Relaxed structures: ZrS3

Shear strain was applied to ZrS3 between [001] and [010]. The strain is the decrease of the right angle between them, in hundredths of a radian. Only the atoms relaxed in the strained cells.

ZrS3 (P21/m), relaxed in SCAN+rVV10 (VASP):
{"group": "P2_1/m", "cell": {"a": 5.148, "b": 3.632, "c": 9.075, "beta": 98.27}, "sites": [["S", "2e", 0.0354, 0.75, 0.828], ["S", "2e", 0.264, 0.25, 0.5542], ["S", "2e", 0.3655, 0.25, 0.1711], ["Zr", "2e", 0.2108, 0.75, 0.3461]]}

ZrS3 (P21/m), +2.25% shear strain between [001] and [010], relaxed in HSE06+D3 (VASP):
{"group": "P-1", "cell": {"a": 3.621, "b": 5.123, "c": 9.163, "alpha": 83.25, "beta": 88.71, "gamma": 89.84}, "sites": [["S", "2i", 0.2466, 0.7387, 0.553], ["S", "2i", 0.2652, 0.0188, 0.1784], ["S", "2i", 0.2675, 0.6197, 0.1765], ["Zr", "2i", 0.2427, 0.2183, 0.6514]]}

ZrS3 (P21/m), +2.25% shear strain between [001] and [010], relaxed in rev-vdW-DF2 (VASP):
{"group": "P-1", "cell": {"a": 3.625, "b": 5.131, "c": 8.979, "alpha": 82.85, "beta": 88.71, "gamma": 89.84}, "sites": [["S", "2i", 0.2459, 0.7376, 0.5554], ["S", "2i", 0.2631, 0.0283, 0.1707], ["S", "2i", 0.2658, 0.6224, 0.1665], ["Zr", "2i", 0.2442, 0.2163, 0.6553]]}

ZrS3 (P21/m), +2.25% shear strain between [001] and [010], relaxed in r2SCAN+D3(BJ) (VASP):
{"group": "P-1", "cell": {"a": 3.633, "b": 5.135, "c": 8.983, "alpha": 82.73, "beta": 88.71, "gamma": 89.84}, "sites": [["S", "2i", 0.2461, 0.7376, 0.5546], ["S", "2i", 0.2631, 0.0261, 0.1712], ["S", "2i", 0.266, 0.6261, 0.1675], ["Zr", "2i", 0.244, 0.2158, 0.6549]]}

ZrS3 (P21/m), +2.25% shear strain between [001] and [010], relaxed in SCAN+rVV10 (VASP):
{"group": "P-1", "cell": {"a": 3.632, "b": 5.148, "c": 9.076, "alpha": 81.77, "beta": 88.71, "gamma": 89.83}, "sites": [["S", "2i", 0.2473, 0.7364, 0.5542], ["S", "2i", 0.265, 0.0335, 0.1718], ["S", "2i", 0.2668, 0.6324, 0.1712], ["Zr", "2i", 0.2426, 0.2117, 0.6539]]}

ZrS3 (P21/m), +4.5% shear strain between [001] and [010], relaxed in HSE06+D3 (VASP):
{"group": "P-1", "cell": {"a": 3.622, "b": 5.123, "c": 9.165, "alpha": 83.25, "beta": 87.42, "gamma": 89.68}, "sites": [["S", "2i", 0.2429, 0.7387, 0.553], ["S", "2i", 0.2803, 0.0189, 0.1787], ["S", "2i", 0.2849, 0.62, 0.1765], ["Zr", "2i", 0.2357, 0.2183, 0.6514]]}

ZrS3 (P21/m), +4.5% shear strain between [001] and [010], relaxed in rev-vdW-DF2 (VASP):
{"group": "P-1", "cell": {"a": 3.626, "b": 5.131, "c": 8.981, "alpha": 82.85, "beta": 87.42, "gamma": 89.68}, "sites": [["S", "2i", 0.242, 0.7376, 0.5556], ["S", "2i", 0.2765, 0.0283, 0.1711], ["S", "2i", 0.282, 0.6224, 0.1668], ["Zr", "2i", 0.238, 0.2164, 0.6551]]}

ZrS3 (P21/m), +4.5% shear strain between [001] and [010], relaxed in r2SCAN+D3(BJ) (VASP):
{"group": "P-1", "cell": {"a": 3.634, "b": 5.136, "c": 8.985, "alpha": 82.73, "beta": 87.42, "gamma": 89.68}, "sites": [["S", "2i", 0.2422, 0.7376, 0.5548], ["S", "2i", 0.2764, 0.026, 0.1717], ["S", "2i", 0.282, 0.626, 0.1677], ["Zr", "2i", 0.2379, 0.216, 0.6547]]}

ZrS3 (P21/m), +4.5% shear strain between [001] and [010], relaxed in SCAN+rVV10 (VASP):
{"group": "P-1", "cell": {"a": 3.633, "b": 5.148, "c": 9.078, "alpha": 81.77, "beta": 87.42, "gamma": 89.65}, "sites": [["S", "2i", 0.2443, 0.7361, 0.5544], ["S", "2i", 0.2788, 0.0339, 0.1723], ["S", "2i", 0.2852, 0.6329, 0.1712], ["Zr", "2i", 0.236, 0.2117, 0.6538]]}

ZrS3 (P21/m), +6.75% shear strain between [001] and [010], relaxed in HSE06+D3 (VASP):
{"group": "P-1", "cell": {"a": 3.623, "b": 5.123, "c": 9.168, "alpha": 83.25, "beta": 86.13, "gamma": 89.53}, "sites": [["S", "2i", 0.2395, 0.7386, 0.5532], ["S", "2i", 0.296, 0.019, 0.179], ["S", "2i", 0.3026, 0.6201, 0.1765], ["Zr", "2i", 0.2282, 0.2184, 0.6512]]}

ZrS3 (P21/m), +6.75% shear strain between [001] and [010], relaxed in rev-vdW-DF2 (VASP):
{"group": "P-1", "cell": {"a": 3.627, "b": 5.132, "c": 8.984, "alpha": 82.85, "beta": 86.13, "gamma": 89.52}, "sites": [["S", "2i", 0.2382, 0.7375, 0.5558], ["S", "2i", 0.2906, 0.0282, 0.1718], ["S", "2i", 0.2988, 0.6224, 0.1672], ["Zr", "2i", 0.2314, 0.2165, 0.6548]]}

ZrS3 (P21/m), +6.75% shear strain between [001] and [010], relaxed in r2SCAN+D3(BJ) (VASP):
{"group": "P-1", "cell": {"a": 3.635, "b": 5.136, "c": 8.988, "alpha": 82.72, "beta": 86.13, "gamma": 89.52}, "sites": [["S", "2i", 0.2386, 0.7375, 0.555], ["S", "2i", 0.2905, 0.0259, 0.1725], ["S", "2i", 0.2987, 0.626, 0.1681], ["Zr", "2i", 0.2312, 0.2162, 0.6544]]}

ZrS3 (P21/m), +6.75% shear strain between [001] and [010], relaxed in SCAN+rVV10 (VASP):
{"group": "P-1", "cell": {"a": 3.634, "b": 5.148, "c": 9.08, "alpha": 81.76, "beta": 86.13, "gamma": 89.48}, "sites": [["S", "2i", 0.2387, 0.7361, 0.5545], ["S", "2i", 0.2907, 0.0331, 0.1723], ["S", "2i", 0.2984, 0.6322, 0.1716], ["Zr", "2i", 0.2314, 0.2119, 0.6536]]}
